Relaxed structures: Nb3W

In Nb3W, a fraction x of the Nb atoms was replaced by Mo. Every composition used one cell of 8 atoms with 6 of these sites, and the atoms and the lattice relaxed.

Nb3W (Pm-3n), relaxed in r2SCAN+SOC (our DFT code):
{"group": "Pm-3n", "cell": {"a": 5.218}, "sites": [["Nb", "6c", 0, 0.5, 0.25], ["W", "2a", 0, 0, 0]]}

Nb3W (Pm-3n), relaxed in HSE12 (our DFT code):
{"group": "Pm-3n", "cell": {"a": 5.2}, "sites": [["Nb", "6c", 0, 0.5, 0.25], ["W", "2a", 0, 0, 0]]}

Nb2MoW (Ama2), relaxed in PBEsol (our DFT code):
{"group": "Ama2", "cell": {"a": 5.13, "b": 7.226, "c": 7.224}, "sites": [["Mo", "4b", 0.25, 0.373, 0.377], ["Nb", "4a", 0, 0, 0.497], ["Nb", "4b", 0.25, 0.123, 0.1257], ["W", "4b", 0.25, 0.2433, 0.7502]]}

Nb2MoW (Ama2), relaxed in vdW-DF3-opt2 (Quantum ESPRESSO):
{"group": "Ama2", "cell": {"a": 5.151, "b": 7.243, "c": 7.262}, "sites": [["Mo", "4b", 0.25, 0.3731, 0.3769], ["Nb", "4a", 0, 0, 0.497], ["Nb", "4b", 0.25, 0.1229, 0.1259], ["W", "4b", 0.25, 0.2433, 0.7502]]}

Nb2MoW (Ama2), relaxed in HSE06 (our DFT code):
{"group": "Ama2", "cell": {"a": 5.143, "b": 7.242, "c": 7.267}, "sites": [["Mo", "4b", 0.25, 0.3731, 0.3772], ["Nb", "4a", 0, 0, 0.4963], ["Nb", "4b", 0.25, 0.1225, 0.1262], ["W", "4b", 0.25, 0.2421, 0.7502]]}

NbMo2W (Ama2), relaxed in PBEsol (our DFT code):
{"group": "Ama2", "cell": {"a": 5.064, "b": 7.147, "c": 7.155}, "sites": [["Mo", "4a", 0, 0, 0.5036], ["Mo", "4b", 0.25, 0.1268, 0.1228], ["Nb", "4b", 0.25, 0.3754, 0.3731], ["W", "4b", 0.25, 0.2568, 0.7505]]}

NbMo2W (Ama2), relaxed in vdW-DF3-opt2 (Quantum ESPRESSO):
{"group": "Ama2", "cell": {"a": 5.082, "b": 7.176, "c": 7.183}, "sites": [["Mo", "4a", 0, 0, 0.0036], ["Mo", "4b", 0.25, 0.3733, 0.1228], ["Nb", "4b", 0.25, 0.1246, 0.3731], ["W", "4b", 0.25, 0.2432, 0.7505]]}

NbMo2W (Ama2), relaxed in r2SCAN+SOC (our DFT code):
{"group": "Ama2", "cell": {"a": 5.097, "b": 7.195, "c": 7.199}, "sites": [["Mo", "4a", 0, 0, 0.5036], ["Mo", "4b", 0.25, 0.1267, 0.1228], ["Nb", "4b", 0.25, 0.3755, 0.3731], ["W", "4b", 0.25, 0.2567, 0.7505]]}

NbMo2W (Ama2), relaxed in HSE06 (our DFT code):
{"group": "Ama2", "cell": {"a": 5.07, "b": 7.167, "c": 7.172}, "sites": [["Mo", "4a", 0, 0, 0.5041], ["Mo", "4b", 0.25, 0.1267, 0.1225], ["Nb", "4b", 0.25, 0.3759, 0.373], ["W", "4b", 0.25, 0.257, 0.7504]]}

NbMo2W (Ama2), relaxed in HSE12 (our DFT code):
{"group": "Ama2", "cell": {"a": 5.066, "b": 7.16, "c": 7.165}, "sites": [["Mo", "4a", 0, 0, 0.5041], ["Mo", "4b", 0.25, 0.1266, 0.1225], ["Nb", "4b", 0.25, 0.376, 0.373], ["W", "4b", 0.25, 0.2569, 0.7504]]}

NbMo5W2 (P-4m2), relaxed in PBEsol (our DFT code):
{"group": "P-4m2", "cell": {"a": 5.032, "c": 5.03}, "sites": [["Mo", "1c", 0.5, 0.5, 0.5], ["Mo", "4j", 0, 0.2493, 0.7535], ["Nb", "1b", 0.5, 0.5, 0], ["W", "2g", 0, 0.5, 0.257]]}

NbMo5W2 (P-4m2), relaxed in vdW-DF3-opt2 (Quantum ESPRESSO):
{"group": "P-4m2", "cell": {"a": 5.052, "c": 5.051}, "sites": [["Mo", "1c", 0.5, 0.5, 0.5], ["Mo", "4j", 0, 0.2493, 0.7536], ["Nb", "1b", 0.5, 0.5, 0], ["W", "2g", 0, 0.5, 0.2572]]}

NbMo5W2 (P-4m2), relaxed in HSE06 (our DFT code):
{"group": "P-4m2", "cell": {"a": 5.043, "c": 5.035}, "sites": [["Mo", "1c", 0.5, 0.5, 0.5], ["Mo", "4j", 0, 0.2498, 0.7538], ["Nb", "1b", 0.5, 0.5, 0], ["W", "2g", 0, 0.5, 0.2571]]}

Mo3W (Pm-3n), relaxed in vdW-DF3-opt2 (Quantum ESPRESSO):
{"group": "Pm-3n", "cell": {"a": 5.025}, "sites": [["Mo", "6c", 0, 0.5, 0.25], ["W", "2a", 0, 0, 0]]}
